Relaxed structures: CuAlS2

Biaxial strain was applied to CuAlS2 in the (001) plane. Positive strain is tensile. The atoms and the rest of the lattice relaxed, so that the only stress is the imposed one.

CuAlS2 (I-42d), -1% biaxial strain in the (001) plane, relaxed in PBEsol (VASP):
{"group": "I-42d", "cell": {"a": 5.205, "c": 10.591}, "sites": [["Al", "4b", 0, 0, 0.5], ["Cu", "4a", 0, 0, 0], ["S", "8d", 0.2484, 0.75, 0.625]]}

CuAlS2 (I-42d), -1% biaxial strain in the (001) plane, relaxed in r2SCAN (VASP):
{"group": "I-42d", "cell": {"a": 5.241, "c": 10.59}, "sites": [["Al", "4b", 0, 0, 0.5], ["Cu", "4a", 0, 0, 0], ["S", "8d", 0.2434, 0.75, 0.625]]}

CuAlS2 (I-42d), -0.5% biaxial strain in the (001) plane, relaxed in PBEsol (VASP):
{"group": "I-42d", "cell": {"a": 5.232, "c": 10.525}, "sites": [["Al", "4b", 0, 0, 0.5], ["Cu", "4a", 0, 0, 0], ["S", "8d", 0.2481, 0.75, 0.625]]}

CuAlS2 (I-42d), -0.5% biaxial strain in the (001) plane, relaxed in r2SCAN (VASP):
{"group": "I-42d", "cell": {"a": 5.267, "c": 10.527}, "sites": [["Al", "4b", 0, 0, 0.5], ["Cu", "4a", 0, 0, 0], ["S", "8d", 0.243, 0.75, 0.625]]}

CuAlS2 (I-42d), +0.5% biaxial strain in the (001) plane, relaxed in PBEsol (VASP):
{"group": "I-42d", "cell": {"a": 5.284, "c": 10.395}, "sites": [["Al", "4b", 0, 0, 0.5], ["Cu", "4a", 0, 0, 0], ["S", "8d", 0.2475, 0.75, 0.625]]}

CuAlS2 (I-42d), +0.5% biaxial strain in the (001) plane, relaxed in r2SCAN (VASP):
{"group": "I-42d", "cell": {"a": 5.32, "c": 10.402}, "sites": [["Al", "4b", 0, 0, 0.5], ["Cu", "4a", 0, 0, 0], ["S", "8d", 0.2423, 0.75, 0.625]]}

CuAlS2 (I-42d), +1% biaxial strain in the (001) plane, relaxed in PBEsol (VASP):
{"group": "I-42d", "cell": {"a": 5.31, "c": 10.329}, "sites": [["Al", "4b", 0, 0, 0.5], ["Cu", "4a", 0, 0, 0], ["S", "8d", 0.2472, 0.75, 0.625]]}

CuAlS2 (I-42d), +1% biaxial strain in the (001) plane, relaxed in r2SCAN (VASP):
{"group": "I-42d", "cell": {"a": 5.346, "c": 10.339}, "sites": [["Al", "4b", 0, 0, 0.5], ["Cu", "4a", 0, 0, 0], ["S", "8d", 0.2419, 0.75, 0.625]]}

CuAlS2 (I-42d), +1% biaxial strain in the (001) plane, other dimensions held, relaxed in HSE06 (VASP):
{"group": "I-42d", "cell": {"a": 5.384, "c": 10.456}, "sites": [["Al", "4b", 0, 0, 0.5], ["Cu", "4a", 0, 0, 0], ["S", "8d", 0.2369, 0.75, 0.625]]}

CuAlS2 (I-42d), +1% biaxial strain in the (001) plane, other dimensions held, relaxed in PBEsol (VASP):
{"group": "I-42d", "cell": {"a": 5.31, "c": 10.46}, "sites": [["Al", "4b", 0, 0, 0.5], ["Cu", "4a", 0, 0, 0], ["S", "8d", 0.2469, 0.75, 0.625]]}

CuAlS2 (I-42d), +1% biaxial strain in the (001) plane, other dimensions held, relaxed in r2SCAN (VASP):
{"group": "I-42d", "cell": {"a": 5.346, "c": 10.466}, "sites": [["Al", "4b", 0, 0, 0.5], ["Cu", "4a", 0, 0, 0], ["S", "8d", 0.2414, 0.75, 0.625]]}
